Relaxed structures: SrBiO2I

Films of SrBiO2I with (100) faces were cut to different thicknesses. Each has the bulk's composition, and bare surfaces. The in-plane lattice was held at the bulk's, and all atoms relaxed.

SrBiO2I (Cmcm), relaxed in r2SCAN:
{"group": "Cmcm", "cell": {"a": 5.906, "b": 13.698, "c": 5.765}, "sites": [["Bi", "4c", 0, 0.427, 0.25], ["I", "4c", 0, 0.2442, 0.75], ["O", "8e", 0.23, 0.5, 0], ["Sr", "4c", 0, 0.093, 0.25]]}

The (100) surface of SrBiO2I (Cmcm), 5.9 Å film, relaxed in r2SCAN:
20
Lattice="5.7651 0 0 0 13.7015 0 0 0 18.6527" pbc="T T F"
O 0 0 4.874
O 2.883 0 4.874
Bi 1.441 0.973 5.987
Bi 4.324 12.728 5.987
O 0 0 7.569
O 2.883 0 7.569
I 4.324 4.774 8.125
I 1.441 8.928 8.125
Sr 4.324 1.364 8.816
Sr 1.441 12.337 8.816
Sr 1.441 5.487 9.836
Sr 4.324 8.215 9.836
I 1.441 2.077 10.527
I 4.324 11.624 10.527
O 0 6.851 11.083
O 2.883 6.851 11.083
Bi 4.324 5.878 12.666
Bi 1.441 7.824 12.666
O 0 6.851 13.778
O 2.883 6.851 13.778

The (100) surface of SrBiO2I (Cmcm), 5.9 Å film, relaxed in PBEsol:
20
Lattice="5.7374 0 0 0 13.3965 0 0 0 18.6527" pbc="T T F"
O 0 0 4.853
O 2.869 0 4.853
Bi 1.434 0.971 5.984
Bi 4.303 12.426 5.984
O 0 0 7.57
O 2.869 0 7.57
I 4.303 4.697 8.161
I 1.434 8.699 8.161
Sr 4.303 1.331 8.821
Sr 1.434 12.065 8.821
Sr 1.434 5.367 9.832
Sr 4.303 8.029 9.832
I 1.434 2.001 10.492
I 4.303 11.395 10.492
O 0 6.698 11.083
O 2.869 6.698 11.083
Bi 4.303 5.727 12.668
Bi 1.434 7.669 12.668
O 0 6.698 13.8
O 2.869 6.698 13.8

The (100) surface of SrBiO2I (Cmcm), 8.8 Å film, relaxed in r2SCAN:
30
Lattice="5.7651 0 0 0 13.7015 0 0 0 21.5822" pbc="T T F"
O 0 0 6.505
O 2.883 0 6.505
I 4.324 5.025 6.575
I 1.441 8.676 6.575
Bi 1.441 0.934 7.662
Bi 4.324 12.767 7.662
Sr 1.441 5.489 7.982
Sr 4.324 8.213 7.982
O 0 0 9.198
O 2.883 0 9.198
O 0 6.851 9.452
O 2.883 6.851 9.452
Sr 4.324 1.09 10.791
I 1.441 3.503 10.791
Bi 4.324 5.834 10.791
Bi 1.441 7.867 10.791
I 4.324 10.198 10.791
Sr 1.441 12.611 10.791
O 0 6.851 12.13
O 2.883 6.851 12.13
O 0 0 12.384
O 2.883 0 12.384
Sr 1.441 5.489 13.6
Sr 4.324 8.213 13.6
Bi 1.441 0.934 13.92
Bi 4.324 12.767 13.92
I 4.324 5.025 15.008
I 1.441 8.676 15.008
O 0 0 15.077
O 2.883 0 15.077

The (100) surface of SrBiO2I (Cmcm), 8.8 Å film, relaxed in PBEsol:
30
Lattice="5.7374 0 0 0 13.3965 0 0 0 21.5822" pbc="T T F"
O 0 0 6.508
O 2.869 0 6.508
I 4.303 4.91 6.625
I 1.434 8.487 6.625
Bi 1.434 0.933 7.682
Bi 4.303 12.463 7.682
Sr 1.434 5.358 8
Sr 4.303 8.039 8
O 0 0 9.22
O 2.869 0 9.22
O 0 6.698 9.446
O 2.869 6.698 9.446
Sr 4.303 1.085 10.791
I 1.434 3.418 10.791
Bi 4.303 5.672 10.791
Bi 1.434 7.724 10.791
I 4.303 9.978 10.791
Sr 1.434 12.312 10.791
O 0 6.698 12.136
O 2.869 6.698 12.136
O 0 0 12.363
O 2.869 0 12.363
Sr 1.434 5.358 13.582
Sr 4.303 8.039 13.582
Bi 1.434 0.933 13.9
Bi 4.303 12.463 13.9
I 4.303 4.91 14.957
I 1.434 8.487 14.957
O 0 0 15.074
O 2.869 0 15.074

The (100) surface of SrBiO2I (Cmcm), 11.7 Å film, relaxed in r2SCAN:
40
Lattice="5.7651 0 0 0 13.7015 0 0 0 24.5117" pbc="T T F"
O 0 0 6.269
O 2.883 0 6.269
I 4.324 4.961 6.747
I 1.441 8.74 6.747
Bi 1.441 0.952 7.402
Bi 4.324 12.75 7.402
Sr 1.441 5.567 8.157
Sr 4.324 8.134 8.157
O 0 0 8.972
O 2.883 0 8.972
O 0 6.851 9.649
O 2.883 6.851 9.649
Sr 4.324 1.185 10.429
Sr 1.441 12.517 10.429
I 1.441 3.36 10.651
I 4.324 10.341 10.651
Bi 4.324 5.849 11.031
Bi 1.441 7.853 11.031
O 0 0 12.166
O 2.883 0 12.166
O 0 6.851 12.346
O 2.883 6.851 12.346
Bi 1.441 1.002 13.48
Bi 4.324 12.699 13.48
I 4.324 3.491 13.86
I 1.441 10.211 13.86
Sr 1.441 5.666 14.083
Sr 4.324 8.035 14.083
O 0 0 14.862
O 2.883 0 14.862
O 0 6.851 15.54
O 2.883 6.851 15.54
Sr 4.324 1.284 16.355
Sr 1.441 12.418 16.355
Bi 4.324 5.899 17.109
Bi 1.441 7.802 17.109
I 1.441 1.89 17.765
I 4.324 11.812 17.765
O 0 6.851 18.243
O 2.883 6.851 18.243

The (100) surface of SrBiO2I (Cmcm), 11.7 Å film, relaxed in PBEsol:
40
Lattice="5.7374 0 0 0 13.3965 0 0 0 24.5117" pbc="T T F"
O 0 0 6.348
O 2.869 0 6.348
I 4.303 4.843 6.773
I 1.434 8.554 6.773
Bi 1.434 0.949 7.502
Bi 4.303 12.447 7.502
Sr 1.434 5.424 8.146
Sr 4.303 7.973 8.146
O 0 0 9.067
O 2.869 0 9.067
O 0 6.698 9.607
O 2.869 6.698 9.607
Sr 4.303 1.179 10.511
Sr 1.434 12.218 10.511
I 1.434 3.305 10.704
I 4.303 10.092 10.704
Bi 4.303 5.686 10.991
Bi 1.434 7.71 10.991
O 0 0 12.2
O 2.869 0 12.2
O 0 6.698 12.311
O 2.869 6.698 12.311
Bi 1.434 1.012 13.52
Bi 4.303 12.384 13.52
I 4.303 3.394 13.807
I 1.434 10.003 13.807
Sr 1.434 5.52 14.001
Sr 4.303 7.877 14.001
O 0 0 14.905
O 2.869 0 14.905
O 0 6.698 15.445
O 2.869 6.698 15.445
Sr 4.303 1.274 16.365
Sr 1.434 12.122 16.365
Bi 4.303 5.749 17.01
Bi 1.434 7.647 17.01
I 1.434 1.856 17.738
I 4.303 11.541 17.738
O 0 6.698 18.164
O 2.869 6.698 18.164
